Magnetic moments of V2FeNi3Ga2 (Pn-3m)

The starting structure is that of V2MnCo3Ga2 (Pn-3m), with Mn replaced by Fe, and Co replaced by Ni.

VASP relaxed the atoms and the lattice in PBE, with PBE PAW potentials (V_pv, Fe_pv, Ni_pv, Ga_d), a 520 eV cutoff, Gaussian smearing of 0.1 eV and 5×5×5 k-points along the computed cell's own vectors. The spins are collinear and spin–orbit coupling is left out, so no moment has an orbital part. An atom's moment is the part within a sphere round it, so the atoms' moments needn't add up to the cell's. In a test, such moments on V to Ni lay typically 0.2 to 0.4 μB from measured ordered moments. In a test, a search of spin orders like the one below ended with antiparallel spins for three in four known antiferromagnets, and with parallel ones for seven in eight ferromagnets.

Computing times, on virtual CPUs of a shared Intel Xeon server
Method | k-points | Work | Runs | Total CPU time
PBE (VASP) | 5×5×5 | 1 cell of 16 atoms, relaxed | 4 | 38 min
A total includes any relaxation, mostly from another method's geometry, and further runs for band edges, spin states, other properties or references, whose cells and meshes can differ.

The PBE formation energy is against the pure elements, each relaxed by the same method, and has no fitted corrections. In a test on known compounds, such values lay typically 0.05 eV per atom from measured enthalpies, and over 0.18 in one case of ten. It doesn't show whether the crystal is stable against other compounds.

Net spin moment of the 16-atom cell: PBE gives 0.00 μB
Formation energy: PBE gives −0.270 eV/atom
Volume: PBE gives 12.16 Å³ per atom

In PBE the state given has antiparallel spins that cancel, and no gap or one of under 0.1 eV. Its spins started with sizes of 3 μB on Fe. The crystal was first relaxed from a start with parallel spins, and one other pattern of signs was then tried at that geometry. That lay 42 meV per atom of Fe below the first state, so it was relaxed in its turn and is the one given. The first had parallel spins, with a net moment of 3.10 μB for this cell. An order that wasn't tried may lie lower. The relaxation kept the symmetry of the atoms and their starting spins. Any distortions of under 0.02 Å were then averaged out.

The crystal is cubic (Pn-3m). Its 16-atom cell in JSON:
{"lattice_angstrom": [[5.7949, 0.0, 0.0], [0.0, 5.7949, 0.0], [0.0, 0.0, 5.7949]], "species": ["V", "V", "V", "V", "Fe", "Fe", "Ni", "Ni", "Ni", "Ni", "Ni", "Ni", "Ga", "Ga", "Ga", "Ga"], "fractional": [[0.25, 0.25, 0.25], [0.75, 0.75, 0.25], [0.25, 0.75, 0.75], [0.75, 0.25, 0.75], [0.0, 0.0, 0.0], [0.5, 0.5, 0.5], [0.5, 0.5, 0.0], [0.5, 0.0, 0.5], [0.0, 0.5, 0.5], [0.5, 0.0, 0.0], [0.0, 0.5, 0.0], [0.0, 0.0, 0.5], [0.75, 0.75, 0.75], [0.25, 0.25, 0.75], [0.25, 0.75, 0.25], [0.75, 0.25, 0.25]]}

Spin moments in μB, in the same order of atoms:
PBE: 0.00 0.00 0.00 0.00 1.54 −1.54 −0.13 −0.13 −0.13 0.13 0.13 0.13 0.00 0.00 0.00 0.00